Relaxed structures: ZrNbB2

In ZrNbB2, one B atom in 14 (9-fold site) was replaced by C, N or Ga. All runs used one cell of 28 atoms, in which the atoms and the lattice relaxed.

ZrNbB2 (C2), relaxed in r2SCAN (our DFT code):
{"group": "C2", "cell": {"a": 3.413, "b": 9.162, "c": 3.186, "beta": 90.02}, "sites": [["B", "2a", 0, 0.7065, 0], ["B", "2b", 0, 0.6005, 0.5], ["Nb", "2b", 0, 0.2865, 0.5], ["Zr", "2a", 0, 0, 0]]}

ZrNbB2 (C2), relaxed in PBEsol (our DFT code):
{"group": "C2", "cell": {"a": 3.388, "b": 9.072, "c": 3.172, "beta": 90.01}, "sites": [["B", "2a", 0, 0.707, 0], ["B", "2b", 0, 0.5995, 0.5], ["Nb", "2b", 0, 0.2869, 0.5], ["Zr", "2a", 0, 0.0001, 0]]}

ZrNbB2 (C2), relaxed in r2SCAN+SOC (our DFT code):
{"group": "C2", "cell": {"a": 3.413, "b": 9.161, "c": 3.186, "beta": 90.02}, "sites": [["B", "2a", 0, 0.7065, 0], ["B", "2b", 0, 0.6005, 0.5], ["Nb", "2b", 0, 0.2865, 0.5], ["Zr", "2a", 0, 0, 0]]}

ZrNbB2 (C2), relaxed in MS-PBEl (VASP):
{"group": "C2", "cell": {"a": 3.414, "b": 9.135, "c": 3.186, "beta": 90.01}, "sites": [["B", "2a", 0, 0.7071, 0], ["B", "2b", 0, 0.5998, 0.5], ["Nb", "2b", 0, 0.2865, 0.5], ["Zr", "2a", 0, 0.0002, 0]]}

ZrNbB2 (C2), relaxed in HSE06 (our DFT code):
{"group": "C2", "cell": {"a": 3.397, "b": 9.121, "c": 3.174, "beta": 90.02}, "sites": [["B", "2a", 0, 0.7069, 0], ["B", "2b", 0, 0.6001, 0.5], ["Nb", "2b", 0, 0.2864, 0.5], ["Zr", "2a", 0, 0.0001, 0]]}

C substituting for B (9-fold site) in ZrNbB2 (C2), 1 in 14, relaxed in r2SCAN (our DFT code):
28
Lattice="-3.1664 -6.8073 0 3.1681 -5.1063 4.5831 -3.1681 5.1063 4.5831" pbc="T T T"
Zr 0 0 0.006
Nb -1.598 -8.5 1.961
Nb -1.598 -5.114 1.958
Nb -1.568 -1.693 1.958
Nb -1.568 1.693 1.961
B -0.008 -6.808 2.69
B -3.163 -3.392 2.694
B -0.003 -3.416 2.694
B -3.158 0.001 2.69
C 0 0 2.75
B -1.62 -6.808 3.652
B -4.749 -3.398 3.65
B -1.583 -3.404 3.654
B 1.582 -3.41 3.65
B -1.546 0 3.652
Zr -0.003 -8.51 4.581
Zr -3.168 -5.1 4.584
Zr -0.003 -5.109 4.584
Zr -3.164 -1.699 4.584
Zr 0.002 -1.707 4.584
Zr -3.164 1.703 4.581
Nb -1.583 -6.808 6.534
Nb -1.583 -3.404 6.535
Nb -1.584 0 6.534
B -3.169 -5.104 7.274
B 0.003 -1.703 7.274
B -1.577 -5.105 8.237
B -1.59 -1.703 8.237

C substituting for B (9-fold site) in ZrNbB2 (C2), 1 in 14, relaxed in PBEsol (our DFT code):
28
Lattice="-3.1523 -6.7594 0 3.1541 -5.0704 4.5356 -3.1541 5.0704 4.5356" pbc="T T T"
Zr 0 0 0.007
Nb -1.593 -8.438 1.938
Nb -1.593 -5.081 1.936
Nb -1.56 -1.678 1.936
Nb -1.559 1.679 1.938
B -0.007 -6.76 2.658
B -3.149 -3.367 2.66
B -0.003 -3.392 2.66
B -3.145 0.001 2.658
C 0 0 2.71
B -1.612 -6.76 3.623
B -4.728 -3.374 3.624
B -1.576 -3.38 3.626
B 1.575 -3.386 3.624
B -1.54 0 3.623
Zr -0.002 -8.449 4.532
Zr -3.154 -5.066 4.533
Zr -0.003 -5.072 4.535
Zr -3.149 -1.687 4.535
Zr 0.002 -1.694 4.533
Zr -3.15 1.69 4.532
Nb -1.576 -6.759 6.463
Nb -1.576 -3.38 6.464
Nb -1.577 0 6.463
B -3.156 -5.068 7.193
B 0.004 -1.691 7.193
B -1.571 -5.069 8.162
B -1.581 -1.69 8.162

C substituting for B (9-fold site) in ZrNbB2 (C2), 1 in 14, relaxed in r2SCAN+SOC (our DFT code):
28
Lattice="-3.1657 -6.8082 0 3.1677 -5.107 4.5828 -3.1677 5.107 4.5828" pbc="T T T"
Zr 0 0 0.006
Nb -1.598 -8.501 1.961
Nb -1.597 -5.115 1.958
Nb -1.568 -1.693 1.958
Nb -1.568 1.693 1.961
B -0.008 -6.809 2.69
B -3.163 -3.392 2.694
B -0.003 -3.416 2.694
B -3.158 0.001 2.69
C 0 0 2.75
B -1.62 -6.809 3.652
B -4.748 -3.398 3.65
B -1.583 -3.404 3.654
B 1.582 -3.41 3.65
B -1.546 0 3.652
Zr -0.002 -8.511 4.581
Zr -3.167 -5.101 4.583
Zr -0.003 -5.109 4.584
Zr -3.163 -1.699 4.584
Zr 0.002 -1.708 4.583
Zr -3.163 1.703 4.581
Nb -1.582 -6.808 6.533
Nb -1.583 -3.404 6.535
Nb -1.584 0 6.533
B -3.169 -5.105 7.273
B 0.003 -1.703 7.273
B -1.576 -5.105 8.236
B -1.589 -1.703 8.236

C substituting for B (9-fold site) in ZrNbB2 (C2), 1 in 14, relaxed in MS-PBEl (VASP):
28
Lattice="-3.1669 -6.8102 0 3.1687 -5.1085 4.5672 -3.1687 5.1085 4.5672" pbc="T T T"
Zr 0 0 0.005
Nb -1.599 -8.501 1.955
Nb -1.599 -5.119 1.953
Nb -1.568 -1.691 1.953
Nb -1.568 1.691 1.955
B -0.006 -6.811 2.676
B -3.164 -3.393 2.679
B -0.003 -3.417 2.679
B -3.161 0.001 2.676
C 0 0 2.726
B -1.615 -6.811 3.65
B -4.75 -3.399 3.645
B -1.583 -3.405 3.649
B 1.583 -3.411 3.645
B -1.551 0 3.65
Zr -0.002 -8.514 4.564
Zr -3.169 -5.104 4.565
Zr -0.002 -5.11 4.567
Zr -3.165 -1.701 4.567
Zr 0.002 -1.706 4.565
Zr -3.165 1.704 4.564
Nb -1.583 -6.811 6.51
Nb -1.583 -3.405 6.512
Nb -1.584 0 6.51
B -3.17 -5.106 7.243
B 0.003 -1.704 7.243
B -1.577 -5.107 8.215
B -1.589 -1.703 8.215

C substituting for B (9-fold site) in ZrNbB2 (C2), 1 in 14, relaxed in HSE06 (our DFT code):
28
Lattice="-3.1546 -6.773 0 3.1564 -5.0806 4.5616 -3.1564 5.0806 4.5616" pbc="T T T"
Zr 0 0 0.005
Nb -1.593 -5.09 1.949
Nb -1.561 -1.683 1.949
Nb -1.593 -8.455 1.951
Nb -1.561 1.683 1.951
B -0.006 -6.774 2.674
B -3.151 -3.374 2.678
B -0.003 -3.399 2.678
B -3.148 0.001 2.674
C 0 0 2.735
B -1.614 -6.773 3.638
B -4.731 -3.381 3.638
B -1.577 -3.386 3.642
B 1.576 -3.392 3.638
B -1.54 0.001 3.638
Zr -0.002 -8.467 4.559
Zr -3.156 -5.076 4.56
Zr -0.003 -5.083 4.562
Zr -3.152 -1.69 4.562
Zr 0.002 -1.697 4.56
Zr -3.152 1.694 4.559
Nb -1.577 -6.773 6.503
Nb -1.577 -3.386 6.504
Nb -1.578 0 6.503
B -3.158 -5.078 7.236
B 0.003 -1.695 7.236
B -1.571 -5.079 8.203
B -1.583 -1.694 8.203

N substituting for B (9-fold site) in ZrNbB2 (C2), 1 in 14, relaxed in r2SCAN (our DFT code):
28
Lattice="-3.2238 -6.7458 0 3.2255 -5.0601 4.5488 -3.2255 5.0601 4.5488" pbc="T T T"
Nb -1.628 -8.367 1.971
Nb -1.638 -5.128 1.996
Nb -1.586 -1.618 1.996
Nb -1.595 1.621 1.971
N 0 0 2.264
B 0.042 -6.748 2.709
B -3.23 -3.367 2.67
B 0.006 -3.379 2.67
B -3.266 0.002 2.709
B -4.851 -3.381 3.618
B 1.628 -3.365 3.618
B -1.612 -3.373 3.66
B -1.375 -6.747 3.852
B -1.849 0.002 3.852
Zr -3.228 -5.105 4.494
Zr 0.005 -1.64 4.494
Zr 0.036 -8.469 4.575
Zr 0.041 -5.02 4.563
Zr -3.265 -1.726 4.563
Zr -3.26 1.723 4.575
Nb -1.601 -6.754 6.451
Nb -1.612 -3.373 6.468
Nb -1.622 0.008 6.451
B -3.228 -5.054 7.189
B 0.004 -1.692 7.189
B -1.646 -5.069 8.162
B -1.578 -1.677 8.162
Zr 0 0 9.067

N substituting for B (9-fold site) in ZrNbB2 (C2), 1 in 14, relaxed in PBEsol (our DFT code):
28
Lattice="-3.207 -6.6973 0 3.208 -5.0234 4.5038 -3.208 5.0234 4.5038" pbc="T T T"
Nb -1.622 -8.306 1.948
Nb -1.585 1.609 1.948
Nb -1.63 -5.089 1.97
Nb -1.577 -1.608 1.97
N 0 0 2.264
B 0.005 -3.356 2.64
B -3.212 -3.341 2.64
B 0.039 -6.698 2.675
B -3.246 0.001 2.675
B -4.826 -3.358 3.593
B -1.603 -3.349 3.633
B 1.619 -3.339 3.593
B -1.385 -6.697 3.812
B -1.822 0 3.812
Zr -3.212 -5.072 4.446
Zr 0.005 -1.625 4.446
Zr 0.035 -8.406 4.526
Zr 0.04 -4.984 4.517
Zr -3.247 -1.713 4.517
Zr -3.242 1.709 4.526
Nb -1.595 -6.706 6.385
Nb -1.603 -3.349 6.399
Nb -1.612 0.008 6.385
B -3.21 -5.018 7.114
B 0.003 -1.68 7.114
B -1.632 -5.031 8.093
B -1.575 -1.666 8.093
Zr 0 0 8.979

N substituting for B (9-fold site) in ZrNbB2 (C2), 1 in 14, relaxed in r2SCAN+SOC (our DFT code):
28
Lattice="-3.2235 -6.7457 0 3.2254 -5.0602 4.5488 -3.2254 5.0602 4.5488" pbc="T T T"
Nb -1.628 -8.367 1.971
Nb -1.638 -5.128 1.996
Nb -1.586 -1.618 1.996
Nb -1.595 1.621 1.971
N 0 0 2.263
B 0.042 -6.748 2.709
B -3.23 -3.367 2.67
B 0.006 -3.379 2.67
B -3.266 0.002 2.709
B -4.851 -3.381 3.618
B 1.628 -3.365 3.618
B -1.612 -3.373 3.66
B -1.375 -6.747 3.852
B -1.848 0.002 3.852
Zr -3.228 -5.105 4.494
Zr 0.005 -1.64 4.494
Zr 0.036 -8.469 4.574
Zr 0.041 -5.02 4.563
Zr -3.265 -1.726 4.563
Zr -3.26 1.723 4.574
Nb -1.601 -6.754 6.451
Nb -1.612 -3.373 6.468
Nb -1.622 0.008 6.451
B -3.227 -5.054 7.189
B 0.004 -1.692 7.189
B -1.646 -5.069 8.162
B -1.578 -1.677 8.162
Zr 0 0 9.067

N substituting for B (9-fold site) in ZrNbB2 (C2), 1 in 14, relaxed in MS-PBEl (VASP):
28
Lattice="-3.2216 -6.7504 0 3.2229 -5.0634 4.5349 -3.2229 5.0634 4.5349" pbc="T T T"
Nb -1.627 -8.373 1.964
Nb -1.635 -5.129 1.986
Nb -1.586 -1.621 1.986
Nb -1.594 1.623 1.964
N 0 0 2.282
B 0.041 -6.752 2.695
B -3.226 -3.368 2.657
B 0.005 -3.382 2.657
B -3.262 0.002 2.695
B -4.848 -3.383 3.614
B 1.626 -3.368 3.614
B -1.611 -3.375 3.654
B -1.387 -6.751 3.836
B -1.835 0.001 3.836
Zr -3.226 -5.108 4.48
Zr 0.039 -5.023 4.547
Zr -3.261 -1.727 4.547
Zr 0.005 -1.642 4.48
Zr 0.035 -8.474 4.557
Zr -3.256 1.724 4.557
Nb -1.601 -6.759 6.433
Nb -1.611 -3.375 6.448
Nb -1.62 0.008 6.433
B -3.226 -5.057 7.163
B 0.004 -1.693 7.163
B -1.641 -5.071 8.145
B -1.58 -1.679 8.145
Zr 0 0 9.04

N substituting for B (9-fold site) in ZrNbB2 (C2), 1 in 14, relaxed in HSE06 (our DFT code):
28
Lattice="-3.2097 -6.7143 0 3.2109 -5.0363 4.5246 -3.2109 5.0363 4.5246" pbc="T T T"
Nb -1.622 -8.331 1.956
Nb -1.632 -5.101 1.977
Nb -1.578 -1.613 1.977
Nb -1.588 1.616 1.956
N 0 0 2.29
B 0.039 -6.716 2.686
B 0.006 -3.364 2.652
B -3.216 -3.35 2.652
B -3.248 0.002 2.686
B -4.827 -3.363 3.606
B -1.605 -3.357 3.64
B 1.617 -3.351 3.606
B -1.381 -6.716 3.82
B -1.829 0.002 3.82
Zr 0.032 -8.426 4.546
Zr -3.214 -5.08 4.469
Zr 0.036 -5 4.537
Zr -3.246 -1.715 4.537
Zr 0.004 -1.634 4.469
Zr -3.241 1.712 4.546
Nb -1.595 -6.722 6.418
Nb -1.605 -3.357 6.436
Nb -1.614 0.008 6.418
B -3.213 -5.033 7.152
B 0.003 -1.682 7.152
B -1.638 -5.045 8.128
B -1.571 -1.669 8.128
Zr 0 0 9.029

Ga substituting for B (9-fold site) in ZrNbB2 (C2), 1 in 14, relaxed in r2SCAN (our DFT code):
28
Lattice="-3.2351 -6.8933 0 3.2342 -5.1696 4.6014 -3.2342 5.1696 4.6014" pbc="T T T"
Nb -1.538 -5.101 1.953
Nb -1.697 -1.793 1.953
Ga 0 0 2.579
B 0.017 -6.891 2.72
B -3.249 -3.462 2.703
B 0.014 -3.432 2.703
B -3.252 -0.003 2.72
B -4.857 -3.453 3.674
B -1.618 -3.447 3.685
B 1.622 -3.441 3.674
B -1.481 -6.89 3.789
B -1.754 -0.003 3.789
Zr 0.013 -8.64 4.606
Zr 0.024 -5.158 4.603
Zr -3.227 -5.143 4.628
Zr -0.008 -1.751 4.628
Zr -3.26 -1.736 4.603
Zr -3.248 1.746 4.606
Nb -4.768 -3.513 6.545
Nb 1.533 -3.381 6.545
Nb -1.615 -6.897 6.553
Nb -1.618 -3.447 6.571
Nb -1.62 0.003 6.553
B -3.221 -5.173 7.297
B -0.014 -1.72 7.297
B -1.623 -5.17 8.269
B -1.613 -1.723 8.269
Zr 0 0 9.106

Ga substituting for B (9-fold site) in ZrNbB2 (C2), 1 in 14, relaxed in PBEsol (our DFT code):
28
Lattice="-3.2195 -6.8424 0 3.2187 -5.1314 4.5574 -3.2187 5.1314 4.5574" pbc="T T T"
Nb -1.528 -5.062 1.93
Nb -1.691 -1.781 1.93
Ga 0 0 2.551
B 0.017 -6.84 2.688
B -3.234 -3.439 2.674
B 0.015 -3.404 2.674
B -3.236 -0.002 2.688
B -4.834 -3.428 3.648
B 1.615 -3.415 3.648
B -1.61 -3.421 3.66
B -1.476 -6.839 3.764
B -1.744 -0.003 3.764
Zr 0.014 -8.578 4.559
Zr -3.211 -5.105 4.583
Zr 0.026 -5.119 4.558
Zr -3.245 -1.723 4.558
Zr -0.008 -1.737 4.583
Zr -3.233 1.735 4.559
Nb -1.606 -6.847 6.487
Nb -4.745 -3.487 6.479
Nb -1.61 -3.421 6.505
Nb 1.525 -3.355 6.479
Nb -1.613 0.004 6.487
B -3.204 -5.136 7.222
B -0.015 -1.706 7.222
B -1.613 -5.132 8.199
B -1.607 -1.711 8.199
Zr 0 0 9.017

Ga substituting for B (9-fold site) in ZrNbB2 (C2), 1 in 14, relaxed in r2SCAN+SOC (our DFT code):
28
Lattice="-3.2345 -6.8943 0 3.2333 -5.1702 4.6012 -3.2333 5.1702 4.6012" pbc="T T T"
Nb -1.538 -5.101 1.952
Nb -1.697 -1.793 1.952
Ga 0 0 2.579
B 0.017 -6.891 2.72
B -3.249 -3.462 2.703
B 0.014 -3.432 2.703
B -3.251 -0.003 2.72
B -4.856 -3.453 3.674
B -1.617 -3.447 3.685
B 1.622 -3.441 3.674
B -1.481 -6.891 3.789
B -1.754 -0.004 3.789
Zr 0.013 -8.641 4.605
Zr 0.024 -5.158 4.603
Zr -3.226 -5.143 4.628
Zr -0.008 -1.751 4.628
Zr -3.259 -1.736 4.603
Zr -3.248 1.746 4.605
Nb -4.767 -3.514 6.545
Nb 1.533 -3.381 6.545
Nb -1.615 -6.898 6.553
Nb -1.617 -3.447 6.571
Nb -1.62 0.004 6.553
B -3.22 -5.174 7.297
B -0.014 -1.72 7.297
B -1.622 -5.171 8.269
B -1.612 -1.723 8.269
Zr 0 0 9.106

Ga substituting for B (9-fold site) in ZrNbB2 (C2), 1 in 14, relaxed in MS-PBEl (VASP):
28
Lattice="-3.2334 -6.895 0 3.2329 -5.171 4.5882 -3.2329 5.171 4.5882" pbc="T T T"
Nb -1.537 -5.102 1.948
Nb -1.697 -1.793 1.948
Ga 0 0 2.56
B 0.017 -6.893 2.708
B -3.248 -3.463 2.691
B 0.015 -3.432 2.691
B -3.25 -0.002 2.708
B -4.854 -3.454 3.671
B -1.617 -3.447 3.684
B 1.62 -3.441 3.671
B -1.481 -6.892 3.784
B -1.752 -0.003 3.784
Zr 0.014 -8.644 4.591
Zr 0.025 -5.159 4.59
Zr -3.225 -5.147 4.611
Zr -3.258 -1.736 4.59
Zr -0.008 -1.748 4.611
Zr -3.247 1.749 4.591
Nb -1.613 -6.899 6.536
Nb -4.767 -3.514 6.526
Nb 1.533 -3.381 6.526
Nb -1.62 0.004 6.536
Nb -1.617 -3.447 6.553
B -3.219 -5.174 7.271
B -0.014 -1.721 7.271
B -1.621 -5.171 8.252
B -1.613 -1.724 8.252
Zr 0 0 9.076

Ga substituting for B (9-fold site) in ZrNbB2 (C2), 1 in 14, relaxed in HSE06 (our DFT code):
28
Lattice="-3.2235 -6.8624 0 3.2224 -5.1463 4.5822 -3.2224 5.1463 4.5822" pbc="T T T"
Nb -1.531 -5.078 1.944
Nb -1.692 -1.784 1.944
Ga 0 0 2.565
B 0.015 -6.86 2.704
B -3.236 -3.447 2.688
B 0.013 -3.416 2.688
B -3.238 -0.003 2.704
B -4.839 -3.438 3.663
B -1.612 -3.431 3.671
B 1.616 -3.424 3.663
B -1.475 -6.859 3.777
B -1.748 -0.004 3.777
Zr 0.013 -8.601 4.586
Zr -3.215 -5.118 4.609
Zr 0.024 -5.135 4.583
Zr -3.247 -1.727 4.583
Zr -0.008 -1.744 4.609
Zr -3.236 1.739 4.586
Nb -1.61 -6.865 6.527
Nb -4.749 -3.497 6.518
Nb -1.612 -3.431 6.545
Nb 1.525 -3.365 6.518
Nb -1.613 0.003 6.527
B -3.21 -5.15 7.264
B -0.013 -1.712 7.264
B -1.618 -5.147 8.239
B -1.606 -1.716 8.239
Zr 0 0 9.065
